Sc2InAl2N5 (C2/c)

This crystal was built from Sc2InAl2N5 (Imm2; itself made from ScN by substitution) by rearranging the Al and Sc atoms into a pattern of space group C2/c.

r2SCAN: meta-GGA DFT (VASP), gave the structure
HSE06: hybrid DFT (VASP), at the r2SCAN geometry

Computing times, on virtual CPUs of a shared server
Method | k-points | One run
r2SCAN (VASP) | 4×4×4 | not given
r2SCAN (GPAW) | 4×4×4 | 1.8 h on 8 CPUs
HSE06 (VASP) | 2×2×2 | not given
One run is the wall time to compute the 20-atom cell from scratch, at fixed geometry with those k-points, plus any analysis of its bands, orbitals and charges, which differs between methods.

A machine-learned potential finds that this structure, once disturbed, distorts and gains at least 12 meV per atom.

Method | Band gap (eV) | Formation energy (eV/atom) | Volume per atom (Å³) | Harmonic-mean electron mass (m_e)
r2SCAN | 2.00 | −1.342 | 10.51 | 0.485
HSE06 | 2.80 | n/a | n/a | n/a

In r2SCAN the gap is nearly direct in this ordered cell; the valence edge is mainly N p; the conduction edge is mainly Sc d.

At 0 K, the machine-learned potential PET-OMat-S finds it unstable, with imaginary vibration at the zone centre (down to 244i cm⁻¹). In r2SCAN another ordering, of space group C2/m, lies 6 meV/atom lower.

The crystal is monoclinic (C2/c). Its primitive cell in POSCAR format:
Sc2InAl2N5
1.0
3.1076 4.3263 0
3.1109 -4.3285 0
-1.5538 -2.1631 -7.811
N Al Sc In
10 4 4 2
Direct
0.2643 0.7465 0.9882
0.7238 0.2535 0.9882
0.8532 0.75 0.2063
0.3532 0.25 0.2063
0.442 0.7535 0.4245
0.9825 0.2465 0.4245
0.074 0.7552 0.6062
0.5321 0.2448 0.6062
0.6323 0.7448 0.8065
0.1742 0.2552 0.8065
0.2145 0 0.4289
0.3051 0.5 0.6103
0.4918 0.5 0.9837
0.4012 0 0.8024
0.7022 0.5 0.4044
0.8049 0 0.6098
0.0041 0 0.0082
0.9014 0.5 0.8028
0.104 0.5 0.208
0.6023 0 0.2046